Relaxed structures: RuIrBr6

In RuIrBr6, every Ir atom was replaced by Co, Rh or Sb. Each began in the structure of RuIrBr6, and the atoms and the lattice relaxed within its symmetry.

RuSbBr6 (P-31m), held on the lattice of RuIrBr6, spin-polarized, relaxed in PBE+D3(BJ) (VASP):
{"group": "P-31m", "cell": {"a": 6.467, "c": 5.862}, "sites": [["Br", "6k", 0, 0.339, 0.2205], ["Ru", "1a", 0, 0, 0], ["Sb", "1b", 0, 0, 0.5]]}
